Relaxed structures: Nb6Mo5Mn

One point defect at a time was put into Nb6Mo5Mn: Mn-on-Mo antisite (site 1 of 3); Mo vacancy (site 3 of 3); H interstitial. The perfect cell has 24 atoms. Its lattice was held, and the atoms relaxed.

Nb6Mo5Mn (Immm), relaxed in PBEsol:
{"group": "Immm", "cell": {"a": 4.483, "b": 6.345, "c": 13.444}, "sites": [["Mn", "2c", 0, 0, 0.5], ["Mo", "2b", 0, 0.5, 0.5], ["Mo", "4i", 0, 0, 0.1666], ["Mo", "4j", 0, 0.5, 0.1652], ["Nb", "4g", 0, 0.2539, 0], ["Nb", "8l", 0, 0.248, 0.3353]]}

Nb6Mo5Mn (Immm), relaxed in r2SCAN+rVV10:
{"group": "Immm", "cell": {"a": 4.51, "b": 6.38, "c": 13.504}, "sites": [["Mn", "2c", 0, 0, 0.5], ["Mo", "2b", 0, 0.5, 0.5], ["Mo", "4i", 0, 0, 0.1666], ["Mo", "4j", 0, 0.5, 0.1652], ["Nb", "4g", 0, 0.2543, 0], ["Nb", "8l", 0, 0.2478, 0.3355]]}

A neutral Mn-on-Mo antisite (site 1 of 3) in Nb6Mo5Mn (Immm), 24-atom cell, relaxed in r2SCAN:
{"group": "C2/m", "cell": {"a": 7.832, "b": 13.539, "c": 7.832, "beta": 109.49}, "sites": [["Mn", "2a", 0, 0, 0], ["Mn", "4i", 0.2486, 0, 0.7516], ["Mo", "2d", 0, 0.5, 0.5], ["Mo", "4g", 0, 0.3348, 0], ["Mo", "4h", 0, 0.165, 0.5], ["Mo", "8j", 0.2488, 0.1658, 0.2489], ["Nb", "4i", 0.1203, 0, 0.3726], ["Nb", "4i", 0.1275, 0.5, 0.8795], ["Nb", "8j", 0.125, 0.1627, 0.8757], ["Nb", "8j", 0.1261, 0.3358, 0.3732]]}

A neutral Mn-on-Mo antisite (site 1 of 3) in Nb6Mo5Mn (Immm), 24-atom cell, relaxed in PBEsol:
{"group": "C2/m", "cell": {"a": 7.769, "b": 13.444, "c": 7.769, "beta": 109.52}, "sites": [["Mn", "2a", 0, 0, 0], ["Mn", "4i", 0.2488, 0, 0.7513], ["Mo", "2d", 0, 0.5, 0.5], ["Mo", "4g", 0, 0.3348, 0], ["Mo", "4h", 0, 0.165, 0.5], ["Mo", "8j", 0.2488, 0.1658, 0.2488], ["Nb", "4i", 0.1207, 0, 0.3727], ["Nb", "4i", 0.1274, 0.5, 0.8792], ["Nb", "8j", 0.125, 0.163, 0.8757], ["Nb", "8j", 0.126, 0.3355, 0.3733]]}

A neutral Mn-on-Mo antisite (site 1 of 3) in Nb6Mo5Mn (Immm), 24-atom cell, relaxed in r2SCAN+rVV10:
{"group": "C2/m", "cell": {"a": 7.813, "b": 13.504, "c": 7.813, "beta": 109.5}, "sites": [["Mn", "2a", 0, 0, 0], ["Mn", "4i", 0.2486, 0, 0.7515], ["Mo", "2d", 0, 0.5, 0.5], ["Mo", "4g", 0, 0.3348, 0], ["Mo", "4h", 0, 0.165, 0.5], ["Mo", "8j", 0.2488, 0.1658, 0.2489], ["Nb", "4i", 0.1203, 0, 0.3726], ["Nb", "4i", 0.1275, 0.5, 0.8795], ["Nb", "8j", 0.125, 0.1627, 0.8757], ["Nb", "8j", 0.1261, 0.3358, 0.3732]]}

A neutral Mo vacancy (site 3 of 3) in Nb6Mo5Mn (Immm), 24-atom cell, relaxed in r2SCAN:
23
Lattice="-2.2603 -3.1979 -6.7693 2.2603 3.1979 -6.7693 4.5207 -6.3958 0" pbc="T T T"
Mo 4.521 -6.392 -11.282
Nb 2.27 -4.805 -11.292
Nb 2.266 -1.619 -11.303
Nb 4.478 -4.835 -8.989
Mo 2.259 -3.195 -9.026
Nb -0.044 -1.563 -8.988
Mo 2.26 0 -8.99
Nb 2.251 -7.915 -6.813
Mn 0.007 -6.399 -6.767
Mn 4.514 -6.393 -6.767
Nb 2.269 -4.877 -6.813
Mo 0 -3.198 -6.778
Mo 4.521 -3.198 -6.775
Nb 2.268 -1.587 -6.772
Nb 2.253 1.587 -6.772
Mo 2.26 -6.396 -4.538
Nb 4.511 -4.789 -4.523
Mo 2.26 -3.201 -4.513
Nb -0.006 -1.579 -4.533
Mo 2.26 0 -4.527
Mo 0.001 -0.003 -2.257
Nb 2.303 -4.759 -2.22
Nb 2.304 -1.635 -2.219

A neutral Mo vacancy (site 3 of 3) in Nb6Mo5Mn (Immm), 24-atom cell, relaxed in PBEsol:
23
Lattice="-2.2415 -3.1727 -6.7222 2.2415 3.1727 -6.7222 4.4829 -6.3454 0" pbc="T T T"
Mn 2.245 -3.178 -13.438
Mo 4.483 -6.34 -11.208
Nb 2.25 -4.768 -11.211
Nb 2.247 -1.605 -11.223
Mo 2.241 -3.167 -8.963
Nb 4.442 -4.794 -8.931
Nb -0.043 -1.552 -8.929
Mo 2.241 0 -8.93
Nb 2.232 -7.857 -6.764
Nb 2.251 -4.834 -6.764
Mn 4.479 -6.34 -6.715
Mo 0 -3.173 -6.732
Mo 4.483 -3.173 -6.727
Nb 2.248 -1.575 -6.725
Nb 2.235 1.575 -6.725
Mo 2.241 -6.345 -4.505
Nb 4.474 -4.75 -4.488
Mo 2.241 -3.178 -4.485
Nb -0.005 -1.568 -4.501
Mo 2.241 0 -4.493
Nb 2.283 -4.724 -2.209
Nb 2.284 -1.621 -2.207
Mo 0 -0.005 -2.241

A neutral Mo vacancy (site 3 of 3) in Nb6Mo5Mn (Immm), 24-atom cell, relaxed in r2SCAN+rVV10:
23
Lattice="-2.2548 -3.1902 -6.7519 2.2548 3.1902 -6.7519 4.5095 -6.3804 0" pbc="T T T"
Mo 4.51 -6.377 -11.253
Nb 2.264 -4.795 -11.261
Nb 2.261 -1.615 -11.274
Nb 4.465 -4.825 -8.966
Mo 2.254 -3.187 -9.003
Nb -0.045 -1.558 -8.965
Mo 2.255 0 -8.967
Nb 2.246 -7.895 -6.797
Nb 2.264 -4.866 -6.797
Mo 0 -3.19 -6.761
Mo 4.51 -3.19 -6.757
Nb 2.262 -1.583 -6.755
Nb 2.247 1.583 -6.755
Mn 0.006 -6.383 -6.75
Mn 4.504 -6.377 -6.75
Mo 2.255 -6.38 -4.526
Nb 4.5 -4.776 -4.509
Mo 2.255 -3.194 -4.501
Nb -0.006 -1.575 -4.522
Mo 2.255 0 -4.515
Mo 0.001 -0.003 -2.251
Nb 2.299 -4.746 -2.214
Nb 2.3 -1.632 -2.213

A neutral H interstitial in Nb6Mo5Mn (Immm), 24-atom cell, relaxed in r2SCAN:
25
Lattice="-2.2603 -3.1979 -6.7693 2.2603 3.1979 -6.7693 4.5207 -6.3958 0" pbc="T T T"
Mo 4.532 -6.337 -11.281
Nb 2.268 -4.724 -11.307
Nb 2.272 -1.566 -11.307
Mo 2.274 -6.337 -9.006
Nb 4.535 -4.74 -9.005
Mo 2.27 -3.14 -9.026
Nb 0.01 -1.533 -9.013
Mo 2.269 0.056 -9.005
Nb 2.226 -7.91 -6.769
Mn 0.008 -6.343 -6.769
Mn 4.551 -6.215 -6.769
Nb 2.286 -4.769 -6.769
Mo 0.023 -3.225 -6.769
Mo 4.528 -3.129 -6.769
Nb 2.294 -1.515 -6.769
H -0.276 -1.426 -6.769
Nb 2.269 1.633 -6.769
Mo 2.274 -6.337 -4.532
Nb 4.535 -4.74 -4.534
Mo 2.27 -3.14 -4.513
Nb 0.01 -1.533 -4.526
Mo 2.269 0.056 -4.533
Mo 4.532 -6.337 -2.257
Nb 2.268 -4.724 -2.231
Nb 2.272 -1.566 -2.232

A neutral H interstitial in Nb6Mo5Mn (Immm), 24-atom cell, relaxed in PBEsol:
25
Lattice="-2.2415 -3.1727 -6.7222 2.2415 3.1727 -6.7222 4.4829 -6.3454 0" pbc="T T T"
Mo 4.494 -6.287 -11.203
Nb 2.249 -4.687 -11.228
Nb 2.252 -1.554 -11.223
Mo 2.25 -3.116 -8.963
Mo 2.255 -6.286 -8.945
Nb 4.497 -4.701 -8.947
Nb 0.01 -1.521 -8.949
Mo 2.249 0.055 -8.943
Nb 2.21 -7.851 -6.722
Mn 0.006 -6.293 -6.722
Mn 4.514 -6.154 -6.722
Nb 2.266 -4.73 -6.722
Mo 0.022 -3.21 -6.722
Mo 4.489 -3.106 -6.722
Nb 2.269 -1.505 -6.722
H -0.257 -1.414 -6.722
Nb 2.25 1.621 -6.722
Mo 2.255 -6.286 -4.5
Nb 4.497 -4.701 -4.498
Mo 2.25 -3.116 -4.482
Nb 0.01 -1.521 -4.496
Mo 2.249 0.055 -4.501
Mo 4.494 -6.287 -2.241
Nb 2.249 -4.687 -2.216
Nb 2.252 -1.554 -2.222

A neutral H interstitial in Nb6Mo5Mn (Immm), 24-atom cell, relaxed in r2SCAN+rVV10:
25
Lattice="-2.2548 -3.1902 -6.7519 2.2548 3.1902 -6.7519 4.5095 -6.3804 0" pbc="T T T"
Mo 4.521 -6.322 -11.252
Nb 2.262 -4.712 -11.279
Nb 2.266 -1.563 -11.277
Mo 2.268 -6.321 -8.983
Nb 4.524 -4.729 -8.982
Mo 2.264 -3.132 -9.003
Nb 0.01 -1.529 -8.989
Mo 2.263 0.056 -8.982
Nb 2.221 -7.891 -6.752
Mn 0.007 -6.328 -6.752
Mn 4.54 -6.199 -6.752
Nb 2.28 -4.758 -6.752
Mo 0.023 -3.218 -6.752
Mo 4.516 -3.121 -6.752
Nb 2.287 -1.511 -6.752
H -0.272 -1.423 -6.752
Nb 2.263 1.628 -6.752
Mo 2.268 -6.321 -4.521
Nb 4.524 -4.729 -4.522
Mo 2.264 -3.132 -4.501
Nb 0.01 -1.529 -4.515
Mo 2.263 0.056 -4.521
Mo 4.521 -6.322 -2.251
Nb 2.262 -4.712 -2.225
Nb 2.266 -1.563 -2.226
